Relaxed structures: YSc2Al2N5

In YSc2Al2N5, every Sc atom was replaced by Ga or In. Each began in the structure of YSc2Al2N5, and the atoms and the lattice relaxed within its symmetry.

YGa2Al2N5 (Cm), held on the lattice of YSc2Al2N5, relaxed in PBE (Quantum ESPRESSO):
{"group": "Cm", "cell": {"a": 10.439, "b": 3.147, "c": 7.746, "beta": 119.31}, "sites": [["Al", "2a", 0.1704, 0, 0.758], ["Al", "2a", 0.4015, 0, 0.585], ["Ga", "2a", 0.1201, 0.5, 0.4013], ["Ga", "2a", 0.3321, 0.5, 0.2283], ["N", "2a", 0.0939, 0.5, 0.8648], ["N", "2a", 0.2129, 0, 0.3258], ["N", "2a", 0.275, 0.5, 0.6906], ["N", "2a", 0.4099, 0, 0.1398], ["N", "2a", 0.4833, 0.5, 0.514], ["Y", "2a", 0.0008, 0, 0.9924]]}
